Relaxed structures from a DFT study of Hf on Mg's site in MgF2 (P42/mnm)

They can include metastable forms and reference structures, such as a clean host or a free molecule. Learned potentials proposed many of the starting structures, and made any amorphous part.

A periodic cell (F52HfMg25, charge +2), relaxed in HSE06:
78
Lattice="9.2388 0 -3.0447 0 4.6194 -9.1341 4.6194 9.2388 0" pbc="T T T"
F 10.18 8.29 -10.66
F 10.147 12.931 -10.658
F 8.331 5.521 -10.636
Mg 6.836 7.01 -10.635
F 8.358 10.08 -10.632
Mg 11.453 11.466 -10.595
F 10.632 6.003 -9.177
F 12.456 12.477 -9.173
Mg 4.637 4.624 -9.136
F 1.418 6.025 -9.139
F 6.025 6.024 -9.145
F 7.851 7.797 -9.146
F 3.232 7.851 -9.142
Mg 9.27 9.162 -9.113
Mg 4.614 9.278 -9.148
F 10.622 10.605 -9.086
F 5.992 10.723 -9.14
F 7.795 12.489 -9.146
Mg 9.241 4.614 -8.964
F 5.537 8.36 -7.654
F 12.962 10.187 -7.667
F 0.912 3.715 -7.599
F 5.517 3.707 -7.614
F 3.696 5.539 -7.636
F 8.305 5.513 -7.554
Mg 6.921 6.937 -7.598
Mg 2.416 7.007 -7.56
F 10.165 8.294 -7.589
F 8.358 10.094 -7.62
F 3.698 10.178 -7.634
Mg 7.036 11.475 -7.605
Mg 11.534 11.558 -7.601
F 3.211 3.234 -6.108
F 7.829 3.194 -6.063
Mg 4.608 4.644 -6.102
F 6.007 6.032 -6.094
F 10.62 5.983 -6.127
F 7.857 7.824 -6.084
F 3.243 7.875 -6.05
Mg 9.255 9.213 -6.076
Mg 4.648 9.266 -6.14
F 10.65 10.625 -6.071
F 6.032 10.665 -6.116
Mg 9.215 4.592 -6.038
Mg 2.329 2.299 -4.577
Mg 6.826 2.383 -4.575
F 5.505 3.764 -4.557
F 3.698 5.564 -4.589
Mg 2.312 6.929 -4.567
Mg 6.942 6.92 -4.58
Mg 11.447 6.851 -4.617
F 5.559 8.344 -4.625
F 12.949 10.145 -4.586
F 8.347 10.15 -4.564
F 0.901 3.669 -4.509
F 10.166 3.679 -4.545
F 8.325 5.496 -4.523
F 10.167 8.319 -4.543
Mg 4.624 9.241 -3.213
F 3.242 3.252 -3.093
Mg 4.592 4.697 -3.065
Hf 9.237 0.003 -3.046
F 1.409 1.379 -3.005
F 6.071 1.366 -3.033
F 7.875 3.13 -3.038
Mg 9.25 4.579 -3.03
F 10.631 6.005 -3.037
F 6.01 6.063 -3.032
F 7.837 7.834 -3.032
F 12.443 7.834 -3.038
F 3.231 7.853 -3.002
Mg 9.227 9.233 -3.042
Mg 2.411 2.392 -1.585
F 3.717 0.926 -1.52
F 5.505 3.777 -1.547
F 3.683 5.567 -1.517
Mg 7.026 6.848 -1.542
F 5.531 8.338 -1.537

A periodic cell (F52HfMg25, charge +1, net moment 1 μB), relaxed in HSE06:
78
Lattice="9.2388 0 -3.0447 0 4.6194 -9.1341 4.6194 9.2388 0" pbc="T T T"
F 10.163 8.311 -10.65
F 10.144 12.935 -10.653
Mg 6.893 6.953 -10.638
F 8.335 10.12 -10.639
Mg 11.473 11.483 -10.606
F 8.331 5.52 -10.498
Mg 4.628 9.262 -9.153
Hf 0.002 4.619 -9.126
Mg 4.626 4.627 -9.132
F 6.009 6.029 -9.13
F 10.649 6.027 -9.142
F 1.446 6.05 -9.136
F 7.832 7.827 -9.131
F 3.235 7.855 -9.138
Mg 9.237 9.199 -9.115
F 10.611 10.614 -9.101
F 5.994 10.702 -9.14
F 7.8 12.495 -9.142
F 12.436 12.455 -9.141
Mg 9.238 4.616 -8.981
F 12.952 10.174 -7.678
F 5.515 3.709 -7.617
F 3.701 5.54 -7.619
Mg 6.921 6.934 -7.6
Mg 2.386 6.994 -7.567
F 10.15 8.312 -7.599
F 5.534 8.35 -7.644
F 8.331 10.13 -7.615
F 3.701 10.167 -7.637
Mg 6.974 11.53 -7.604
Mg 11.531 11.552 -7.603
F 0.909 3.715 -7.453
F 8.311 5.523 -7.544
F 3.231 3.222 -6.092
F 7.824 3.211 -6.079
Mg 4.621 4.629 -6.093
F 6.014 6.025 -6.091
F 10.622 5.988 -6.115
F 7.849 7.833 -6.088
F 3.241 7.87 -6.063
Mg 9.242 9.229 -6.085
Mg 4.642 9.263 -6.138
F 6.039 10.647 -6.1
F 10.632 10.635 -6.086
Mg 9.221 4.595 -6.041
F 12.955 10.142 -4.725
Mg 2.332 2.305 -4.576
Mg 6.889 2.328 -4.574
F 5.532 3.727 -4.563
F 3.713 5.546 -4.579
Mg 2.312 6.929 -4.567
Mg 6.942 6.923 -4.578
Mg 11.477 6.863 -4.611
F 5.553 8.335 -4.634
F 10.162 8.318 -4.56
F 8.348 10.148 -4.562
F 0.91 3.684 -4.501
F 10.162 3.69 -4.542
F 8.329 5.507 -4.534
Mg 4.625 9.241 -3.198
F 3.251 3.244 -3.077
Mg 4.626 4.658 -3.063
F 1.427 1.402 -3.037
F 6.063 1.363 -3.036
F 7.869 3.155 -3.038
Mg 9.235 4.595 -3.025
F 6.031 6.031 -3.048
F 10.627 6.003 -3.04
F 3.214 7.831 -3.036
F 7.854 7.828 -3.048
F 12.417 7.807 -3.042
Mg 9.237 9.23 -3.046
F 5.532 8.338 -1.68
Mg 2.39 2.375 -1.572
F 3.719 0.922 -1.525
F 5.528 3.738 -1.54
F 3.7 5.546 -1.528
Mg 6.97 6.904 -1.54

A periodic cell (F52HfMg25, net moment 2 μB), relaxed in HSE06:
78
Lattice="9.2388 0 -3.0447 0 4.6194 -9.1341 4.6194 9.2388 0" pbc="T T T"
F 8.351 10.122 -10.658
F 10.155 12.944 -10.656
Mg 6.905 6.935 -10.639
F 10.157 8.315 -10.639
Mg 11.515 11.498 -10.589
F 8.255 5.491 -10.473
F 6.029 10.64 -9.171
Hf 0.123 4.603 -9.068
Mg 4.623 4.615 -9.133
F 5.993 6.036 -9.117
F 10.644 6.003 -9.093
F 7.829 7.838 -9.129
F 3.256 7.856 -9.139
Mg 4.63 9.25 -9.141
Mg 9.233 9.215 -9.12
F 10.615 10.61 -9.096
F 7.886 12.415 -9.137
F 12.358 12.48 -9.066
Mg 9.231 4.587 -9.023
F 12.954 10.163 -7.669
F 5.501 3.705 -7.595
F 3.703 5.536 -7.629
F 8.33 5.547 -7.565
Mg 2.307 6.914 -7.616
Mg 6.928 6.932 -7.605
F 5.545 8.336 -7.633
F 10.156 8.326 -7.601
F 3.702 10.125 -7.605
F 8.334 10.134 -7.604
Mg 6.921 11.521 -7.614
Mg 11.521 11.546 -7.581
F 5.285 12.597 -7.338
F 3.2 3.239 -6.113
F 7.818 3.26 -6.094
Mg 4.612 4.632 -6.096
Mg 9.236 4.638 -6.069
F 6.021 6.024 -6.092
F 10.643 6.035 -6.098
F 3.225 7.83 -6.1
F 7.855 7.834 -6.084
Mg 4.633 9.222 -6.118
Mg 9.252 9.231 -6.083
F 6.102 10.537 -6.064
F 10.651 10.63 -6.07
F 8.439 1.043 -4.741
Mg 2.339 2.304 -4.601
Mg 6.947 2.33 -4.57
F 5.547 3.723 -4.579
F 10.208 3.788 -4.599
F 3.736 5.556 -4.57
Mg 2.326 6.942 -4.565
Mg 6.946 6.927 -4.575
Mg 11.536 6.902 -4.573
F 5.529 8.302 -4.605
F 10.182 8.328 -4.557
F 8.378 10.159 -4.565
F 0.916 3.688 -4.507
F 8.332 5.52 -4.545
F 1.47 1.414 -3.083
F 3.28 3.257 -3.119
Mg 4.658 4.653 -3.065
F 7.887 7.826 -3.067
Mg 4.643 9.273 -3.148
F 6.058 1.392 -3.05
F 7.869 3.193 -3.025
Mg 9.263 4.599 -3.041
F 6.061 6.018 -3.048
F 10.637 6.008 -3.028
F 12.454 7.715 -2.979
F 3.23 7.857 -3.034
Mg 9.262 9.241 -3.045
F 5.617 8.345 -1.711
Mg 2.406 2.416 -1.614
F 3.731 0.93 -1.532
F 5.529 3.717 -1.54
F 3.719 5.532 -1.539
Mg 6.993 6.917 -1.538
F 1.371 1.665 -0.178

A periodic cell (F52HfMg25, charge -1, net moment 1 μB), relaxed in HSE06:
78
Lattice="9.2388 0 -3.0447 0 4.6194 -9.1341 4.6194 9.2388 0" pbc="T T T"
Mg 6.95 7.024 -10.679
Mg 11.567 11.534 -10.663
F 10.185 12.933 -10.653
F 10.149 8.337 -10.624
F 8.431 10.217 -10.616
F 8.262 5.464 -10.427
F 6.053 10.602 -9.157
Mg 4.63 4.648 -9.149
Mg 9.276 4.566 -9.052
F 6.052 6.033 -9.137
F 3.196 7.852 -9.106
F 7.859 7.875 -9.134
Mg 4.58 9.219 -9.131
Mg 9.299 9.242 -9.125
F 10.684 10.636 -9.118
F 12.509 12.402 -9.105
F 7.849 12.451 -9.139
F 10.663 5.951 -9.036
Mg 2.241 6.783 -7.698
F 12.963 10.097 -7.672
F 5.565 3.694 -7.642
F 3.817 5.539 -7.584
F 8.355 5.51 -7.573
Mg 6.956 6.915 -7.626
F 5.562 8.323 -7.627
F 10.207 8.329 -7.607
F 8.376 10.138 -7.609
F 3.74 10.157 -7.618
Mg 6.96 11.499 -7.631
Mg 11.585 11.53 -7.59
F 5.517 12.888 -7.614
F 3.208 3.211 -6.13
F 7.881 3.236 -6.072
Mg 4.646 4.597 -6.109
Mg 9.306 4.631 -6.076
F 6.085 5.979 -6.09
F 10.678 6.031 -6.107
F 3.224 7.794 -6.139
F 7.885 7.836 -6.112
Mg 4.62 9.2 -6.141
Mg 9.305 9.232 -6.096
F 6.05 10.61 -6.11
F 10.658 10.666 -6.089
F 12.84 9.976 -4.866
F 5.569 8.276 -4.667
Mg 2.374 2.29 -4.574
F 5.448 3.613 -4.644
F 10.206 3.756 -4.597
F 3.759 5.487 -4.568
F 8.405 5.566 -4.586
Mg 2.37 6.901 -4.593
Mg 6.984 6.907 -4.587
Mg 11.596 6.898 -4.572
F 10.206 8.313 -4.58
F 8.403 10.135 -4.588
Mg 7.013 2.388 -4.519
F 0.941 3.663 -4.536
F 8.696 2.24 -3.174
Mg 4.685 9.153 -3.172
F 6.059 10.555 -3.174
F 6.138 1.387 -3.055
F 5.992 6.088 -3.066
F 3.296 7.751 -3.096
F 7.871 7.845 -3.064
Mg 9.318 9.23 -3.063
F 3.228 3.18 -3.034
F 7.26 3.858 -2.973
Mg 9.2 4.531 -3.039
Mg 4.686 4.553 -3.043
F 10.655 5.995 -3.048
F 12.49 7.804 -3.047
F 3.84 0.924 -1.59
F 5.545 8.267 -1.551
Mg 2.274 2.182 -1.462
F 3.749 5.522 -1.544
Mg 6.984 6.893 -1.544
F 5.4 3.614 -1.436
Hf 0.197 0.358 -0.031

A periodic cell (F52HfMg25, charge -2, net moment 2 μB), relaxed in HSE06:
78
Lattice="9.2388 0 -3.0447 0 4.6194 -9.1341 4.6194 9.2388 0" pbc="T T T"
Mg 6.997 6.994 -10.715
Mg 11.572 11.55 -10.662
F 10.182 12.939 -10.653
F 10.178 8.379 -10.604
F 8.404 10.185 -10.639
F 8.175 5.403 -10.404
Mg 4.581 4.673 -9.151
F 6.056 10.597 -9.162
Mg 9.271 4.57 -9.075
Hf 0.258 4.97 -9.146
F 6.03 6.042 -9.129
F 3.207 7.877 -9.101
F 7.87 7.862 -9.144
Mg 4.586 9.22 -9.128
Mg 9.291 9.253 -9.13
F 10.67 10.648 -9.118
F 7.935 12.364 -9.139
F 12.495 12.393 -9.081
F 10.667 5.95 -8.982
Mg 2.221 6.765 -7.707
F 12.955 10.105 -7.666
F 5.563 3.71 -7.642
F 8.35 5.514 -7.575
Mg 6.947 6.91 -7.637
F 5.571 8.33 -7.615
F 10.204 8.333 -7.612
F 8.362 10.122 -7.607
F 3.746 10.163 -7.608
Mg 6.951 11.511 -7.636
Mg 11.572 11.539 -7.588
F 3.855 5.576 -7.549
F 5.481 12.793 -7.516
F 3.217 3.216 -6.138
F 7.873 3.247 -6.075
Mg 4.653 4.602 -6.106
Mg 9.307 4.639 -6.086
F 6.099 5.98 -6.081
F 10.684 6.036 -6.104
F 3.234 7.805 -6.119
F 7.884 7.835 -6.118
Mg 4.624 9.208 -6.127
Mg 9.306 9.229 -6.102
F 6.078 10.585 -6.101
F 10.646 10.663 -6.111
F 12.807 10.008 -4.86
F 5.431 3.574 -4.681
F 5.561 8.28 -4.654
Mg 2.389 2.306 -4.583
F 10.205 3.775 -4.617
F 3.783 5.487 -4.554
F 8.411 5.575 -4.593
Mg 2.389 6.907 -4.584
Mg 6.986 6.917 -4.584
Mg 11.612 6.894 -4.567
F 10.204 8.304 -4.591
F 8.409 10.132 -4.6
Mg 7.042 2.374 -4.507
F 0.94 3.669 -4.539
F 6.069 10.56 -3.225
F 6.108 1.404 -3.071
F 8.639 2.333 -3.083
F 5.995 6.101 -3.081
F 3.28 7.77 -3.094
F 7.893 7.844 -3.073
F 12.476 7.793 -3.052
Mg 4.678 9.183 -3.136
Mg 9.335 9.23 -3.072
F 3.248 3.19 -3.048
F 7.161 3.914 -3.033
Mg 4.749 4.524 -3.043
Mg 9.18 4.472 -3.045
F 10.653 5.989 -3.046
F 3.863 0.94 -1.626
F 3.771 5.514 -1.556
F 5.526 8.21 -1.636
Mg 2.252 2.159 -1.454
Mg 6.981 6.911 -1.546
F 5.427 3.6 -1.41

A periodic cell (F52HfMg25), relaxed in HSE06:
78
Lattice="9.2388 0 -3.0447 0 4.6194 -9.1341 4.6194 9.2388 0" pbc="T T T"
F 8.314 10.119 -10.68
F 10.227 12.989 -10.702
Mg 6.957 6.913 -10.647
F 10.166 8.349 -10.622
Mg 11.511 11.507 -10.614
F 8.431 5.546 -10.517
Mg 4.638 9.223 -9.17
Mg 4.662 4.606 -9.132
F 6.056 6.005 -9.124
F 10.663 6.01 -9.132
F 1.357 6.168 -9.141
F 3.228 7.849 -9.148
F 7.829 7.834 -9.116
Mg 9.188 9.268 -9.115
F 6.089 10.513 -9.142
F 10.62 10.627 -9.11
F 8.191 12.242 -9.146
F 12.361 12.504 -9.093
Hf 4.836 13.708 -9.134
Mg 9.177 4.655 -8.944
F 12.943 10.209 -7.729
Mg 6.942 11.622 -7.693
F 5.56 3.759 -7.558
F 3.715 5.556 -7.629
Mg 6.915 6.948 -7.582
Mg 11.532 6.933 -7.623
Mg 2.36 6.995 -7.576
F 5.499 8.297 -7.638
F 10.118 8.315 -7.622
F 3.704 10.146 -7.644
F 8.32 10.138 -7.563
Mg 11.506 11.564 -7.594
F 8.307 5.558 -7.494
F 0.722 3.601 -7.279
Mg 4.651 9.265 -6.158
F 7.843 3.209 -6.074
F 3.207 3.263 -6.112
Mg 4.615 4.646 -6.082
F 6.011 6.041 -6.06
F 10.626 6.001 -6.106
F 7.837 7.843 -6.059
F 3.234 7.868 -6.07
F 12.371 7.882 -6.131
Mg 9.241 9.23 -6.083
F 6.065 10.627 -6.12
F 10.668 10.611 -6.077
Mg 9.228 4.608 -6.02
F 13.052 10.166 -4.707
Mg 2.326 2.315 -4.612
Mg 6.949 2.294 -4.562
F 5.547 3.704 -4.579
F 3.723 5.553 -4.557
Mg 11.519 6.883 -4.61
F 5.527 8.344 -4.646
F 10.163 8.316 -4.554
F 8.364 10.167 -4.563
F 0.896 3.702 -4.484
F 10.182 3.724 -4.546
F 8.336 5.529 -4.53
Mg 6.931 6.938 -4.535
Mg 4.566 9.29 -3.237
F 1.437 1.403 -3.07
F 3.25 3.237 -3.093
Mg 4.664 4.628 -3.064
F 12.53 7.711 -3.058
F 6.067 1.38 -3.047
F 7.877 3.178 -3.042
Mg 9.242 4.612 -3.016
F 6.059 6.005 -3.029
F 10.642 6.019 -3.044
F 7.838 7.867 -3.026
Mg 9.249 9.246 -3.046
F 5.357 8.235 -1.86
Mg 2.377 2.364 -1.583
F 5.522 3.662 -1.55
F 3.711 5.515 -1.554
F 3.732 0.924 -1.512
Mg 6.939 6.995 -1.455

A periodic cell (F52HfMg25, charge +2), relaxed in DD-RSH-CAM:
78
Lattice="9.2388 0 -3.0447 0 4.6194 -9.1341 4.6194 9.2388 0" pbc="T T T"
F 10.178 8.296 -10.66
F 10.143 12.937 -10.655
F 8.341 5.514 -10.644
Mg 6.826 7.023 -10.634
F 8.373 10.077 -10.637
Mg 11.455 11.468 -10.587
F 10.636 6.006 -9.171
F 12.454 12.47 -9.162
Mg 4.637 4.63 -9.136
F 1.415 6.022 -9.14
F 6.025 6.039 -9.148
F 3.216 7.838 -9.144
F 7.837 7.801 -9.146
Mg 9.271 9.164 -9.114
Mg 4.605 9.275 -9.145
F 10.63 10.612 -9.088
F 6.009 10.714 -9.141
F 7.797 12.47 -9.144
Mg 9.238 4.614 -8.957
F 5.523 8.365 -7.652
F 12.965 10.175 -7.664
F 0.904 3.722 -7.605
F 5.512 3.719 -7.616
F 3.7 5.54 -7.635
F 8.318 5.509 -7.555
Mg 6.92 6.938 -7.597
Mg 2.414 7.008 -7.555
F 10.162 8.298 -7.594
F 8.37 10.087 -7.618
F 3.699 10.171 -7.632
Mg 7.046 11.458 -7.604
Mg 11.529 11.556 -7.596
F 3.213 3.219 -6.114
F 7.816 3.198 -6.062
Mg 4.607 4.649 -6.104
F 6.015 6.038 -6.094
F 10.628 5.993 -6.121
F 7.848 7.82 -6.084
F 3.236 7.864 -6.056
Mg 9.257 9.208 -6.074
Mg 4.645 9.266 -6.14
F 10.648 10.64 -6.065
F 6.046 10.662 -6.116
Mg 9.217 4.592 -6.037
Mg 2.334 2.301 -4.582
Mg 6.817 2.397 -4.574
F 5.493 3.77 -4.56
F 3.7 5.558 -4.585
Mg 2.312 6.928 -4.567
Mg 6.943 6.92 -4.581
Mg 11.452 6.852 -4.621
F 5.544 8.349 -4.622
F 8.351 10.138 -4.562
F 12.958 10.138 -4.576
F 0.898 3.682 -4.513
F 10.165 3.686 -4.546
F 8.34 5.493 -4.526
F 10.162 8.316 -4.544
Mg 4.623 9.242 -3.218
F 3.233 3.246 -3.091
Mg 4.593 4.694 -3.065
F 1.41 1.387 -3.016
F 6.066 1.387 -3.033
F 7.857 3.141 -3.036
Mg 9.258 4.583 -3.033
F 10.648 6.018 -3.035
F 6.026 6.057 -3.032
F 3.228 7.849 -3.01
F 7.837 7.819 -3.029
F 12.447 7.837 -3.037
Mg 9.228 9.226 -3.042
Hf 13.852 9.238 -3.05
Mg 2.409 2.39 -1.594
F 3.72 0.92 -1.523
F 5.49 3.78 -1.541
F 3.685 5.56 -1.519
Mg 7.037 6.833 -1.544
F 5.523 8.344 -1.531

A periodic cell (F52HfMg25, charge +1, net moment 1 μB), relaxed in DD-RSH-CAM:
78
Lattice="9.2388 0 -3.0447 0 4.6194 -9.1341 4.6194 9.2388 0" pbc="T T T"
F 10.159 8.317 -10.652
F 10.138 12.941 -10.652
Mg 6.887 6.962 -10.633
F 8.345 10.112 -10.643
Mg 11.475 11.484 -10.605
F 8.332 5.519 -10.5
Hf 0.003 4.619 -9.123
Mg 4.626 4.629 -9.132
F 6.012 6.039 -9.13
F 10.656 6.035 -9.139
F 1.445 6.051 -9.136
F 3.227 7.848 -9.139
F 7.823 7.827 -9.129
Mg 9.239 9.199 -9.116
Mg 4.624 9.262 -9.149
F 10.619 10.62 -9.106
F 6.004 10.706 -9.14
F 12.43 12.446 -9.138
F 7.794 12.483 -9.142
Mg 9.238 4.616 -8.989
F 12.958 10.162 -7.67
F 5.509 3.717 -7.617
F 3.707 5.537 -7.619
F 8.321 5.517 -7.552
Mg 6.922 6.934 -7.6
Mg 2.384 6.992 -7.567
F 10.145 8.318 -7.601
F 5.525 8.357 -7.64
F 8.341 10.123 -7.615
F 3.706 10.16 -7.632
Mg 6.982 11.52 -7.598
Mg 11.53 11.55 -7.604
F 0.908 3.716 -7.456
F 3.229 3.213 -6.091
F 7.815 3.209 -6.081
Mg 4.619 4.631 -6.094
F 6.021 6.03 -6.092
F 10.629 5.997 -6.109
F 7.842 7.827 -6.087
F 3.234 7.861 -6.069
Mg 9.243 9.227 -6.085
Mg 4.641 9.261 -6.132
F 6.048 10.648 -6.097
F 10.635 10.644 -6.087
Mg 9.222 4.596 -6.047
F 12.957 10.14 -4.722
Mg 2.333 2.307 -4.574
Mg 6.881 2.337 -4.581
F 5.522 3.735 -4.564
F 3.718 5.54 -4.577
Mg 2.312 6.929 -4.567
Mg 6.941 6.923 -4.579
Mg 11.478 6.864 -4.61
F 5.542 8.341 -4.627
F 10.156 8.321 -4.559
F 8.354 10.141 -4.561
F 0.904 3.695 -4.509
F 10.157 3.697 -4.547
F 8.338 5.5 -4.538
Mg 4.625 9.242 -3.191
F 3.244 3.238 -3.073
Mg 4.623 4.658 -3.063
F 1.433 1.411 -3.04
F 6.069 1.374 -3.037
F 7.859 3.152 -3.038
Mg 9.239 4.595 -3.029
F 6.04 6.031 -3.049
F 10.636 6.01 -3.039
F 3.207 7.823 -3.038
F 7.851 7.819 -3.049
F 12.418 7.806 -3.042
Mg 9.238 9.229 -3.046
F 5.53 8.339 -1.678
Mg 2.388 2.374 -1.572
F 3.724 0.917 -1.526
F 5.518 3.746 -1.535
F 3.704 5.541 -1.526
Mg 6.976 6.896 -1.545

A periodic cell (F52HfMg25, charge -1, net moment 1 μB), relaxed in DD-RSH-CAM:
78
Lattice="9.2388 0 -3.0447 0 4.6194 -9.1341 4.6194 9.2388 0" pbc="T T T"
Mg 6.992 7.032 -10.71
F 10.097 8.354 -10.653
Mg 11.573 11.537 -10.654
F 10.191 12.945 -10.655
F 8.449 10.266 -10.587
F 8.27 5.406 -10.382
F 6.068 10.618 -9.15
Mg 4.642 4.653 -9.146
F 6.056 6.055 -9.146
F 3.224 7.855 -9.118
F 7.863 7.866 -9.141
Mg 4.605 9.22 -9.146
Mg 9.299 9.244 -9.126
F 10.697 10.63 -9.121
F 12.513 12.38 -9.092
F 7.849 12.45 -9.13
Mg 9.282 4.553 -9.029
F 10.669 5.952 -9.034
Mg 2.263 6.809 -7.692
F 12.971 10.082 -7.686
F 5.572 3.698 -7.638
F 3.827 5.517 -7.576
F 8.363 5.499 -7.56
Mg 6.961 6.916 -7.638
F 5.56 8.332 -7.632
F 10.197 8.33 -7.609
F 3.744 10.145 -7.633
F 8.388 10.134 -7.612
Mg 6.977 11.501 -7.623
Mg 11.587 11.519 -7.591
F 5.531 12.875 -7.591
Mg 4.62 9.205 -6.155
F 3.228 3.189 -6.11
F 7.873 3.217 -6.067
Mg 4.661 4.591 -6.104
Mg 9.294 4.626 -6.061
F 6.087 5.996 -6.103
F 10.686 6.017 -6.098
F 3.209 7.793 -6.142
F 7.874 7.84 -6.122
Mg 9.303 9.233 -6.097
F 6.062 10.617 -6.112
F 10.659 10.665 -6.099
F 12.859 9.927 -4.902
F 5.56 8.281 -4.681
Mg 2.368 2.282 -4.57
F 5.489 3.654 -4.622
F 10.117 3.746 -4.551
F 3.763 5.478 -4.575
F 8.409 5.609 -4.606
Mg 2.362 6.888 -4.594
Mg 6.974 6.92 -4.6
Mg 11.598 6.905 -4.582
F 10.204 8.328 -4.582
F 8.399 10.123 -4.591
Mg 7.017 2.368 -4.518
F 0.94 3.669 -4.518
Mg 4.687 9.143 -3.191
F 6.065 10.554 -3.18
F 6.077 1.432 -3.056
F 8.46 2.065 -3.138
F 10.661 6.031 -3.05
F 6.008 6.097 -3.071
F 3.291 7.73 -3.117
F 7.869 7.837 -3.074
Mg 9.305 9.234 -3.061
F 3.214 3.178 -3.029
F 7.367 3.915 -2.953
Mg 4.682 4.573 -3.046
Mg 9.195 4.645 -3.028
F 12.475 7.794 -3.049
F 3.828 0.896 -1.583
F 5.553 8.254 -1.567
Mg 2.278 2.198 -1.465
F 5.442 3.659 -1.467
F 3.751 5.52 -1.542
Mg 6.986 6.906 -1.542
Hf 0.171 0.312 -0.025

A periodic cell (F52HfMg25, charge -2, net moment 2 μB), relaxed in DD-RSH-CAM:
78
Lattice="9.2388 0 -3.0447 0 4.6194 -9.1341 4.6194 9.2388 0" pbc="T T T"
Mg 6.996 6.988 -10.712
Mg 11.569 11.538 -10.664
F 10.184 12.936 -10.658
F 10.146 8.385 -10.606
F 8.385 10.175 -10.633
F 8.206 5.419 -10.387
Mg 4.598 4.661 -9.15
F 6.053 10.623 -9.155
Mg 9.271 4.571 -9.064
Hf 0.272 4.985 -9.148
F 6.032 6.046 -9.123
F 3.227 7.886 -9.096
F 7.857 7.861 -9.143
Mg 4.598 9.226 -9.13
Mg 9.282 9.257 -9.13
F 10.672 10.646 -9.121
F 7.92 12.372 -9.14
F 12.484 12.388 -9.083
F 10.671 5.958 -8.973
Mg 2.24 6.784 -7.698
F 12.966 10.096 -7.676
F 5.56 3.705 -7.64
F 3.857 5.547 -7.551
F 8.354 5.508 -7.569
Mg 6.948 6.912 -7.639
F 5.567 8.338 -7.613
F 10.188 8.338 -7.612
F 8.364 10.123 -7.609
F 3.753 10.153 -7.607
Mg 6.951 11.522 -7.63
Mg 11.573 11.531 -7.592
F 5.496 12.82 -7.498
F 3.221 3.198 -6.128
F 7.863 3.238 -6.078
Mg 4.656 4.596 -6.106
Mg 9.298 4.639 -6.082
F 6.097 5.995 -6.088
F 10.686 6.034 -6.097
F 3.229 7.797 -6.112
F 7.878 7.829 -6.118
Mg 4.629 9.205 -6.129
Mg 9.303 9.232 -6.103
F 6.084 10.592 -6.104
F 10.649 10.659 -6.122
F 12.837 10.022 -4.877
F 5.443 3.596 -4.683
F 5.555 8.286 -4.654
Mg 2.384 2.301 -4.583
F 10.172 3.777 -4.613
F 3.793 5.482 -4.556
F 8.394 5.559 -4.597
Mg 2.383 6.9 -4.577
Mg 6.983 6.917 -4.587
Mg 11.607 6.888 -4.566
F 10.198 8.312 -4.593
F 8.415 10.123 -4.599
Mg 7.042 2.365 -4.511
F 0.933 3.679 -4.533
F 6.072 10.567 -3.234
F 6.112 1.409 -3.071
F 8.596 2.322 -3.083
F 3.252 3.177 -3.052
F 6.018 6.095 -3.082
F 3.266 7.766 -3.096
F 7.893 7.83 -3.078
F 12.459 7.78 -3.051
Mg 4.676 9.183 -3.145
Mg 9.334 9.225 -3.073
F 7.162 3.887 -3.032
Mg 4.759 4.526 -3.046
Mg 9.156 4.465 -3.044
F 10.659 5.996 -3.048
F 5.533 8.228 -1.655
F 3.874 0.918 -1.621
F 3.779 5.513 -1.556
Mg 2.27 2.174 -1.46
Mg 6.977 6.919 -1.548
F 5.435 3.624 -1.412

A periodic cell (F52HfMg25), relaxed in DD-RSH-CAM:
78
Lattice="9.2388 0 -3.0447 0 4.6194 -9.1341 4.6194 9.2388 0" pbc="T T T"
F 8.33 10.111 -10.675
F 10.212 12.983 -10.7
Mg 6.952 6.92 -10.641
F 10.162 8.352 -10.629
Mg 11.513 11.505 -10.616
F 8.424 5.546 -10.493
Mg 4.642 9.225 -9.165
Mg 4.661 4.601 -9.133
F 6.054 6.013 -9.123
F 10.668 6.027 -9.126
F 1.375 6.164 -9.141
F 3.229 7.845 -9.147
F 7.822 7.833 -9.113
Mg 9.197 9.263 -9.116
F 6.089 10.523 -9.143
F 10.626 10.635 -9.115
F 8.157 12.256 -9.146
F 12.358 12.487 -9.089
Hf 4.813 13.724 -9.134
Mg 9.181 4.649 -8.948
F 12.947 10.192 -7.717
Mg 6.938 11.61 -7.682
F 5.549 3.755 -7.563
F 3.722 5.549 -7.628
Mg 6.917 6.946 -7.582
Mg 11.535 6.934 -7.622
Mg 2.361 6.996 -7.579
F 5.502 8.31 -7.633
F 10.119 8.324 -7.618
F 3.713 10.14 -7.639
F 8.334 10.13 -7.571
Mg 11.51 11.563 -7.596
F 8.315 5.548 -7.503
F 0.724 3.618 -7.268
Mg 4.65 9.265 -6.153
F 7.833 3.21 -6.075
F 3.207 3.25 -6.11
Mg 4.619 4.642 -6.085
F 6.019 6.044 -6.065
F 10.633 6.007 -6.101
F 7.833 7.835 -6.062
F 3.229 7.858 -6.077
F 12.372 7.862 -6.135
Mg 9.239 9.231 -6.086
F 6.066 10.633 -6.11
F 10.667 10.626 -6.08
Mg 9.228 4.611 -6.023
F 13.047 10.164 -4.731
Mg 2.328 2.318 -4.608
Mg 6.945 2.302 -4.567
F 5.538 3.713 -4.575
F 3.728 5.541 -4.564
Mg 11.52 6.882 -4.609
F 10.158 8.321 -4.558
F 5.52 8.352 -4.647
F 8.369 10.156 -4.562
F 0.891 3.715 -4.483
F 10.172 3.73 -4.549
F 8.343 5.52 -4.532
Mg 6.931 6.937 -4.54
Mg 4.573 9.282 -3.232
F 1.443 1.419 -3.072
F 3.246 3.231 -3.086
Mg 4.66 4.631 -3.063
F 12.52 7.71 -3.058
F 6.074 1.388 -3.046
F 7.868 3.172 -3.041
Mg 9.241 4.612 -3.017
F 6.061 6.009 -3.04
F 10.649 6.022 -3.044
F 7.837 7.856 -3.028
Mg 9.253 9.243 -3.047
F 5.361 8.25 -1.87
Mg 2.376 2.367 -1.579
F 3.74 0.919 -1.516
F 5.52 3.679 -1.548
F 3.72 5.51 -1.549
Mg 6.937 6.982 -1.466
